Relaxed structures: Sn3Ge11

In Sn3Ge11, one Sn atom in 9 (site 2 of 3) was replaced by Al, Si or In. All runs used one cell of 42 atoms, in which the atoms and the lattice relaxed.

Al substituting for Sn (site 2 of 3) in Sn3Ge11 (R3m), 1 in 9, relaxed in r2SCAN:
42
Lattice="6.1985 3.5788 0.0002 0 7.1576 0.0004 0 -2.3845 23.7886" pbc="T T T"
Ge -0.001 0 0.057
Ge 2.067 3.579 0.057
Ge 4.132 7.158 0.059
Ge 0 0 2.521
Ge 2.066 3.579 2.522
Ge 4.132 7.158 2.524
Ge 2.065 1.194 3.305
Ge 0.001 4.772 3.305
Ge 4.132 4.771 3.305
Ge 2.065 1.194 5.771
Ge 0.001 4.773 5.771
Ge 4.132 4.771 5.771
Ge 4.132 2.384 6.556
Ge 2.068 5.966 6.557
Ge 6.197 5.966 6.557
Sn 4.132 2.353 9.209
Sn 2.095 5.982 9.209
Sn 6.17 5.982 9.209
Ge 0 0.001 10.186
Ge 2.066 3.579 10.186
Ge 4.132 7.158 10.297
Sn 0 0.001 12.82
Sn 2.066 3.58 12.82
Al 4.132 7.159 12.779
Ge 2.17 1.134 13.716
Ge 4.132 4.892 13.716
Ge 6.095 8.292 13.717
Ge 2.066 1.194 16.163
Ge 0.001 4.773 16.163
Ge 4.132 4.772 16.163
Ge 4.132 2.386 16.962
Ge 2.067 5.966 16.962
Ge 6.197 5.966 16.962
Sn 0.002 2.386 19.611
Sn 4.132 2.389 19.611
Sn 2.064 5.964 19.611
Ge 0 0.001 20.613
Ge 2.066 3.58 20.614
Ge 4.132 7.158 20.608
Ge 0 0.002 23.063
Ge 2.066 3.58 23.064
Ge 4.132 7.159 23.06

Al substituting for Sn (site 2 of 3) in Sn3Ge11 (R3m), 1 in 9, relaxed in PBEsol:
42
Lattice="6.1931 3.5755 0.0003 0 7.1509 0.0006 0 -2.3815 23.7576" pbc="T T T"
Ge 2.065 3.575 0.059
Ge 6.192 3.575 0.059
Ge 4.129 7.152 0.061
Ge 0 0 2.524
Ge 2.065 3.575 2.524
Ge 4.129 7.151 2.527
Ge 2.063 1.192 3.296
Ge 0.001 4.768 3.296
Ge 4.129 4.767 3.296
Ge 2.063 1.193 5.762
Ge 0.001 4.768 5.762
Ge 4.129 4.767 5.762
Ge 4.129 2.383 6.541
Ge 2.066 5.96 6.542
Ge 6.192 5.96 6.542
Sn 4.129 2.353 9.188
Sn 2.092 5.976 9.189
Sn 6.166 5.976 9.189
Ge 0 0.001 10.174
Ge 2.064 3.576 10.174
Ge 4.129 7.152 10.277
Sn 0 0.001 12.805
Sn 2.064 3.577 12.805
Al 4.129 7.152 12.753
Ge 2.17 1.132 13.699
Ge 4.129 4.891 13.7
Ge 6.087 8.283 13.7
Ge 2.063 1.194 16.146
Ge 0.002 4.77 16.146
Ge 4.129 4.767 16.147
Ge 4.129 2.382 16.94
Ge 2.067 5.962 16.941
Ge 6.191 5.962 16.941
Sn 0.003 2.384 19.584
Sn 4.129 2.388 19.584
Sn 2.062 5.96 19.585
Ge 0 0.002 20.592
Ge 2.065 3.577 20.592
Ge 4.129 7.153 20.586
Ge 0 0.002 23.042
Ge 2.065 3.578 23.042
Ge 4.129 7.153 23.038

Si substituting for Sn (site 2 of 3) in Sn3Ge11 (R3m), 1 in 9, relaxed in r2SCAN:
42
Lattice="6.2028 3.5811 -0.0001 0 7.1621 -0.0001 0 -2.3877 23.6532" pbc="T T T"
Ge 2.07 3.58 0.051
Ge 6.201 3.58 0.051
Ge 4.135 7.165 0.06
Ge 2.069 3.58 2.514
Ge 6.201 3.58 2.514
Ge 4.135 7.164 2.528
Ge 2.062 1.196 3.293
Ge 0.006 4.777 3.293
Ge 4.135 4.769 3.293
Ge 2.059 1.198 5.758
Ge 0.009 4.779 5.758
Ge 4.135 4.766 5.758
Ge 4.135 2.368 6.538
Ge 2.084 5.978 6.54
Ge 6.186 5.978 6.54
Sn 4.135 2.344 9.191
Sn 2.105 5.99 9.192
Sn 6.166 5.99 9.192
Ge 0 0 10.099
Ge 2.068 3.581 10.099
Ge 4.135 7.162 10.318
Sn 0 0 12.712
Sn 2.068 3.581 12.712
Si 4.135 7.162 12.753
Ge 2.195 1.12 13.6
Ge 4.135 4.922 13.601
Ge 6.075 8.282 13.6
Ge 2.089 1.181 16.06
Ge 4.135 4.8 16.06
Ge 6.181 8.343 16.059
Ge 0.012 2.381 16.844
Ge 4.135 2.4 16.844
Ge 2.056 5.962 16.844
Sn 0.01 2.382 19.494
Sn 4.135 2.397 19.494
Sn 2.058 5.963 19.494
Ge 2.069 3.581 20.486
Ge 6.202 3.581 20.486
Ge 4.135 7.161 20.459
Ge 2.069 3.581 22.935
Ge 6.202 3.581 22.935
Ge 4.135 7.161 22.917

Si substituting for Sn (site 2 of 3) in Sn3Ge11 (R3m), 1 in 9, relaxed in PBEsol:
42
Lattice="6.1988 3.5787 0 0 7.1575 0 0 -2.3857 23.6161" pbc="T T T"
Ge 2.069 3.577 0.048
Ge 6.196 3.577 0.048
Ge 4.133 7.161 0.06
Ge 2.068 3.578 2.512
Ge 6.197 3.578 2.512
Ge 4.133 7.159 2.529
Ge 2.059 1.196 3.288
Ge 0.007 4.774 3.288
Ge 4.133 4.766 3.288
Ge 2.056 1.198 5.754
Ge 0.01 4.777 5.754
Ge 4.133 4.762 5.754
Ge 4.133 2.366 6.524
Ge 2.083 5.974 6.526
Ge 6.182 5.974 6.526
Sn 4.133 2.34 9.171
Sn 2.106 5.987 9.173
Sn 6.159 5.987 9.173
Ge 0 0 10.084
Ge 2.067 3.578 10.084
Ge 4.133 7.158 10.305
Sn 0 0 12.694
Sn 2.067 3.579 12.694
Si 4.133 7.158 12.733
Ge 2.194 1.119 13.581
Ge 4.133 4.919 13.581
Ge 6.071 8.277 13.581
Ge 2.088 1.181 16.04
Ge 4.133 4.796 16.041
Ge 6.177 8.338 16.04
Ge 0.013 2.379 16.812
Ge 4.133 2.4 16.812
Ge 2.054 5.958 16.812
Sn 0.011 2.381 19.458
Sn 4.133 2.397 19.457
Sn 2.055 5.959 19.458
Ge 4.133 7.156 20.426
Ge 2.068 3.58 20.457
Ge 6.198 3.58 20.457
Ge 2.067 3.58 22.906
Ge 6.198 3.58 22.906
Ge 4.133 7.156 22.884

In substituting for Sn (site 2 of 3) in Sn3Ge11 (R3m), 1 in 9, relaxed in r2SCAN:
42
Lattice="6.2185 3.5903 0.0001 0 7.1805 0.0002 0 -2.3927 23.8779" pbc="T T T"
Ge 0.001 0 0.061
Ge 2.072 3.591 0.061
Ge 4.146 7.18 0.058
Ge 0.001 0 2.528
Ge 2.072 3.591 2.528
Ge 4.146 7.18 2.522
Ge 2.075 1.196 3.299
Ge 4.146 4.789 3.3
Ge 6.216 8.376 3.3
Ge 2.077 1.195 5.766
Ge 4.146 4.792 5.766
Ge 6.215 8.376 5.766
Ge 0.007 2.39 6.546
Ge 4.146 2.402 6.547
Ge 2.066 5.98 6.546
Sn 4.146 2.388 9.201
Sn 2.078 5.987 9.201
Sn 6.214 5.987 9.201
Ge 0 0 10.206
Ge 2.073 3.59 10.206
Ge 4.146 7.18 10.186
In 4.146 7.181 12.78
Sn 0 0.001 12.851
Sn 2.073 3.591 12.851
Ge 2.098 1.183 13.828
Ge 4.146 4.816 13.827
Ge 6.194 8.364 13.828
Ge 2.062 1.203 16.272
Ge 0.011 4.794 16.272
Ge 4.146 4.775 16.272
Ge 4.146 2.386 17.067
Ge 2.08 5.988 17.067
Ge 6.211 5.988 17.067
Sn 4.146 2.391 19.718
Sn 2.076 5.986 19.718
Sn 6.215 5.986 19.718
Ge 0.001 0 20.705
Ge 2.072 3.591 20.705
Ge 4.146 7.182 20.714
Ge 0 0.001 23.158
Ge 2.072 3.591 23.158
Ge 4.146 7.182 23.165

In substituting for Sn (site 2 of 3) in Sn3Ge11 (R3m), 1 in 9, relaxed in PBEsol:
42
Lattice="6.2112 3.5858 0.0002 0 7.1715 0.0003 0 -2.3894 23.8473" pbc="T T T"
Ge 0.001 0.001 0.062
Ge 2.07 3.586 0.062
Ge 4.141 7.171 0.057
Ge 0.001 0.001 2.529
Ge 2.07 3.586 2.529
Ge 4.141 7.171 2.522
Ge 2.073 1.194 3.293
Ge 4.141 4.783 3.294
Ge 6.208 8.366 3.294
Ge 2.075 1.193 5.76
Ge 4.141 4.786 5.76
Ge 6.207 8.365 5.76
Ge 0.008 2.386 6.534
Ge 4.141 2.4 6.534
Ge 2.063 5.972 6.534
Sn 4.141 2.386 9.183
Sn 2.074 5.978 9.183
Sn 6.207 5.978 9.183
Ge 0 0 10.195
Ge 2.07 3.586 10.195
Ge 4.141 7.171 10.172
Sn 0 0.001 12.834
Sn 2.07 3.587 12.834
In 4.141 7.173 12.757
Ge 2.1 1.179 13.81
Ge 4.141 4.816 13.809
Ge 6.181 8.35 13.81
Ge 2.059 1.203 16.255
Ge 0.011 4.788 16.255
Ge 4.141 4.769 16.254
Ge 4.141 2.382 17.043
Ge 2.079 5.982 17.043
Ge 6.203 5.982 17.043
Sn 4.141 2.389 19.69
Sn 2.074 5.979 19.69
Sn 6.207 5.979 19.69
Ge 0.001 0.001 20.681
Ge 2.07 3.587 20.681
Ge 4.141 7.173 20.691
Ge 0.001 0.001 23.134
Ge 2.07 3.587 23.135
Ge 4.141 7.173 23.142
